Relaxed structures: AuIn2

In AuIn2, one Au atom in 8 was replaced by Si, V or Cr. All runs used one cell of 24 atoms, in which the atoms and the lattice relaxed.

Si substituting for Au in AuIn2 (Fm-3m), 1 in 8, relaxed in r2SCAN:
{"group": "Fm-3m", "cell": {"a": 13.179}, "sites": [["Au", "4b", 0, 0, 0.5], ["Au", "24d", 0, 0.25, 0.25], ["In", "32f", 0.1244, 0.1244, 0.3756], ["In", "32f", 0.1262, 0.1262, 0.1262], ["Si", "4a", 0, 0, 0]]}

Si substituting for Au in AuIn2 (Fm-3m), 1 in 8, relaxed in PBEsol:
{"group": "Fm-3m", "cell": {"a": 13.116}, "sites": [["Au", "4b", 0, 0, 0.5], ["Au", "24d", 0, 0.25, 0.25], ["In", "32f", 0.1244, 0.1244, 0.3756], ["In", "32f", 0.126, 0.126, 0.126], ["Si", "4a", 0, 0, 0]]}

Si substituting for Au in AuIn2 (Fm-3m), 1 in 8, relaxed in HSE06:
{"group": "Fm-3m", "cell": {"a": 13.206}, "sites": [["Au", "4b", 0, 0, 0.5], ["Au", "24d", 0, 0.25, 0.25], ["In", "32f", 0.1243, 0.1243, 0.3757], ["In", "32f", 0.1262, 0.1262, 0.1262], ["Si", "4a", 0, 0, 0]]}

Si substituting for Au in AuIn2 (Fm-3m), 1 in 8, relaxed in HISS:
{"group": "Fm-3m", "cell": {"a": 13.117}, "sites": [["Au", "4b", 0, 0, 0.5], ["Au", "24d", 0, 0.25, 0.25], ["In", "32f", 0.1243, 0.1243, 0.3757], ["In", "32f", 0.1262, 0.1262, 0.1262], ["Si", "4a", 0, 0, 0]]}

V substituting for Au in AuIn2 (Fm-3m), 1 in 8, spin-polarized, relaxed in r2SCAN:
{"group": "Fm-3m", "cell": {"a": 13.152}, "sites": [["Au", "4b", 0, 0, 0.5], ["Au", "24d", 0, 0.25, 0.25], ["In", "32f", 0.1243, 0.1243, 0.1243], ["In", "32f", 0.1255, 0.1255, 0.3745], ["V", "4a", 0, 0, 0]]}

V substituting for Au in AuIn2 (Fm-3m), 1 in 8, spin-polarized, relaxed in PBEsol:
{"group": "Fm-3m", "cell": {"a": 13.059}, "sites": [["Au", "4b", 0, 0, 0.5], ["Au", "24d", 0, 0.25, 0.25], ["In", "32f", 0.1229, 0.1229, 0.1229], ["In", "32f", 0.126, 0.126, 0.374], ["V", "4a", 0, 0, 0]]}

V substituting for Au in AuIn2 (Fm-3m), 1 in 8, spin-polarized, relaxed in HSE06:
{"group": "Fm-3m", "cell": {"a": 13.178}, "sites": [["Au", "4b", 0, 0, 0.5], ["Au", "24d", 0, 0.25, 0.25], ["In", "32f", 0.1248, 0.1248, 0.1248], ["In", "32f", 0.1253, 0.1253, 0.3747], ["V", "4a", 0, 0, 0]]}

V substituting for Au in AuIn2 (Fm-3m), 1 in 8, spin-polarized, relaxed in HISS:
{"group": "Fm-3m", "cell": {"a": 13.11}, "sites": [["Au", "4b", 0, 0, 0.5], ["Au", "24d", 0, 0.25, 0.25], ["In", "32f", 0.1251, 0.1251, 0.1251], ["In", "32f", 0.1252, 0.1252, 0.3748], ["V", "4a", 0, 0, 0]]}

Cr substituting for Au in AuIn2 (Fm-3m), 1 in 8, spin-polarized, relaxed in r2SCAN:
{"group": "Fm-3m", "cell": {"a": 13.146}, "sites": [["Au", "4b", 0, 0, 0.5], ["Au", "24d", 0, 0.25, 0.25], ["Cr", "4a", 0, 0, 0], ["In", "32f", 0.1245, 0.1245, 0.1245], ["In", "32f", 0.1254, 0.1254, 0.3746]]}

Cr substituting for Au in AuIn2 (Fm-3m), 1 in 8, spin-polarized, relaxed in PBEsol:
{"group": "Fm-3m", "cell": {"a": 13.047}, "sites": [["Au", "4b", 0, 0, 0.5], ["Au", "24d", 0, 0.25, 0.25], ["Cr", "4a", 0, 0, 0], ["In", "32f", 0.1229, 0.1229, 0.1229], ["In", "32f", 0.1257, 0.1257, 0.3743]]}

Cr substituting for Au in AuIn2 (Fm-3m), 1 in 8, spin-polarized, relaxed in HSE06:
{"group": "Fm-3m", "cell": {"a": 13.189}, "sites": [["Au", "4b", 0, 0, 0.5], ["Au", "24d", 0, 0.25, 0.25], ["Cr", "4a", 0, 0, 0], ["In", "32f", 0.1251, 0.1251, 0.3749], ["In", "32f", 0.1254, 0.1254, 0.1254]]}

Cr substituting for Au in AuIn2 (Fm-3m), 1 in 8, spin-polarized, relaxed in HISS:
{"group": "Fm-3m", "cell": {"a": 13.126}, "sites": [["Au", "4b", 0, 0, 0.5], ["Au", "24d", 0, 0.25, 0.25], ["Cr", "4a", 0, 0, 0], ["In", "32f", 0.125, 0.125, 0.375], ["In", "32f", 0.1259, 0.1259, 0.1259]]}
